Relaxed structures: Pb3SSeTe

In Pb3SSeTe, one Se atom in 4 was replaced by P, As or I. All runs used one cell of 24 atoms, in which the atoms and the lattice relaxed.

Pb3SSeTe (P21/m), relaxed in r2SCAN:
{"group": "P2_1/m", "cell": {"a": 8.652, "b": 4.404, "c": 11.01, "beta": 98.78}, "sites": [["Pb", "2e", 0.0638, 0.25, 0.3502], ["Pb", "2e", 0.3308, 0.25, 0.0613], ["Pb", "2e", 0.3782, 0.75, 0.619], ["S", "2e", 0.1498, 0.25, 0.5944], ["Se", "2e", 0.3409, 0.75, 0.8856], ["Te", "2e", 0.3365, 0.75, 0.3115]]}

P substituting for Se in Pb3SSeTe (P21/m), 1 in 4, relaxed in r2SCAN:
24
Lattice="0 -8.7315 0 8.6516 -4.3658 -0.1326 -1.6759 4.3658 10.7647" pbc="T T T"
Pb 2.71 -9.823 0.585
Pb 2.81 -5.457 0.606
Se 5.468 -9.823 1.222
P 5.503 -5.457 1.174
Te 2.361 -7.651 3.26
Te 2.361 -3.264 3.26
Pb -0.088 -5.457 3.692
Pb -0.117 -1.091 3.693
Pb 4.739 -5.457 3.885
Pb 4.701 -1.091 4.064
S 6.67 -7.648 4.279
S 6.67 -3.266 4.279
S 0.366 -5.457 6.329
S 0.353 -1.091 6.334
Pb 2.271 -7.631 6.592
Pb 2.271 -3.283 6.592
Pb 7.059 -7.626 6.941
Pb 7.059 -3.288 6.941
Te 4.676 -5.457 7.272
Te 4.668 -1.091 7.409
Se 1.429 -3.29 9.426
Se 1.429 1.107 9.426
Pb 4.169 -3.19 10.161
Pb 4.169 1.007 10.161

P substituting for Se in Pb3SSeTe (P21/m), 1 in 4, relaxed in PBEsol:
24
Lattice="0 -8.6094 0 8.4457 -4.3047 -0.2073 -1.732 4.3047 10.5645" pbc="T T T"
Pb 2.622 -9.686 0.533
Pb 2.758 -5.381 0.572
Se 5.365 -9.686 1.205
P 5.447 -5.381 1.175
Te 2.202 -7.547 3.086
Te 2.202 -3.214 3.086
Pb -0.213 -5.381 3.544
Pb -0.269 -1.076 3.507
Pb 4.523 -5.381 3.835
Pb 4.492 -1.076 3.988
S 6.426 -7.543 4.16
S 6.426 -3.219 4.16
S 0.324 -5.381 6.179
S 0.304 -1.076 6.162
Pb 2.226 -7.528 6.395
Pb 2.226 -3.234 6.395
Pb 6.938 -7.512 6.811
Pb 6.938 -3.249 6.811
Te 4.538 -5.381 7.213
Te 4.535 -1.076 7.307
Se 1.273 -3.232 9.16
Se 1.273 1.08 9.16
Pb 4.004 -3.149 9.922
Pb 4.004 0.997 9.922

As substituting for Se in Pb3SSeTe (P21/m), 1 in 4, relaxed in r2SCAN:
24
Lattice="0 -8.7484 0 8.6685 -4.3742 -0.0872 -1.6235 4.3742 10.8055" pbc="T T T"
Pb 2.728 -9.842 0.627
Pb 2.885 -5.468 0.65
Se 5.501 -9.842 1.216
As 5.69 -5.468 1.214
Te 2.408 -7.663 3.319
Te 2.408 -3.273 3.319
Pb -0.052 -5.468 3.738
Pb -0.102 -1.094 3.73
Pb 4.752 -5.468 3.979
Pb 4.742 -1.094 4.093
S 6.718 -7.661 4.337
S 6.718 -3.274 4.337
S 0.37 -5.468 6.382
S 0.347 -1.094 6.388
Pb 2.265 -7.663 6.641
Pb 2.265 -3.272 6.641
Pb 7.077 -7.654 6.998
Pb 7.077 -3.282 6.998
Te 4.684 -5.468 7.29
Te 4.667 -1.094 7.409
Se 1.47 -3.292 9.506
Se 1.47 1.105 9.506
Pb 4.227 -3.255 10.15
Pb 4.227 1.068 10.15

As substituting for Se in Pb3SSeTe (P21/m), 1 in 4, relaxed in PBEsol:
24
Lattice="0 -8.6281 0 8.4579 -4.314 -0.1685 -1.6874 4.314 10.6039" pbc="T T T"
Pb 2.635 -9.707 0.572
Pb 2.801 -5.393 0.6
Se 5.392 -9.707 1.205
As 5.598 -5.393 1.206
Te 2.24 -7.558 3.133
Te 2.24 -3.227 3.133
Pb -0.183 -5.393 3.579
Pb -0.225 -1.079 3.557
Pb 4.541 -5.393 3.914
Pb 4.531 -1.079 4.015
S 6.464 -7.558 4.212
S 6.464 -3.227 4.212
S 0.33 -5.393 6.22
S 0.303 -1.079 6.227
Pb 2.221 -7.556 6.439
Pb 2.221 -3.229 6.439
Pb 6.952 -7.544 6.864
Pb 6.952 -3.241 6.864
Te 4.545 -5.393 7.232
Te 4.534 -1.079 7.32
Se 1.3 -3.241 9.229
Se 1.3 1.084 9.229
Pb 4.046 -3.214 9.911
Pb 4.046 1.057 9.911

I substituting for Se in Pb3SSeTe (P21/m), 1 in 4, relaxed in r2SCAN:
24
Lattice="0 -8.8382 0 8.638 -4.4191 -0.0065 -1.5147 4.4191 10.9495" pbc="T T T"
Pb 2.491 -5.524 0.563
Pb 2.753 -9.943 0.688
Se 5.564 -9.943 1.151
I 5.95 -5.524 1.282
Te 2.441 -7.723 3.456
Te 2.441 -3.325 3.456
Pb 0.023 -5.524 3.838
Pb 0.038 -1.105 3.889
Pb 4.81 -1.105 4.162
Pb 4.724 -5.524 4.301
S 6.718 -7.714 4.469
S 6.718 -3.334 4.469
S 0.334 -5.524 6.538
S 0.325 -1.105 6.591
Pb 2.236 -3.264 6.795
Pb 2.236 1.055 6.795
Pb 7.088 -7.78 7.126
Pb 7.088 -3.268 7.126
Te 4.617 -1.105 7.432
Te 4.607 -5.524 7.504
Se 1.658 -3.276 9.764
Se 1.658 1.067 9.764
Pb 4.481 -7.551 10.078
Pb 4.481 -3.496 10.078

I substituting for Se in Pb3SSeTe (P21/m), 1 in 4, relaxed in PBEsol:
24
Lattice="0 -8.7693 0 8.3916 -4.3846 -0.0851 -1.5713 4.3846 10.7595" pbc="T T T"
Pb 2.439 -5.481 0.539
Pb 2.687 -9.865 0.665
Se 5.48 -9.865 1.17
I 5.602 -5.481 1.274
Te 2.285 -7.648 3.244
Te 2.285 -3.314 3.244
Pb -0.13 -5.481 3.69
Pb -0.07 -1.096 3.766
Pb 4.577 -1.096 4.051
S 6.443 -7.647 4.345
Pb 4.493 -5.481 4.26
S 6.443 -3.314 4.345
S 0.334 -5.481 6.376
S 0.321 -1.096 6.448
Pb 2.186 -7.719 6.586
Pb 2.186 -3.243 6.586
Pb 6.925 -7.727 7.002
Pb 6.925 -3.235 7.002
Te 4.503 -5.481 7.423
Te 4.499 -1.096 7.388
Se 1.458 -3.271 9.492
Se 1.458 1.079 9.492
Pb 4.259 -7.518 9.853
Pb 4.259 -3.443 9.853
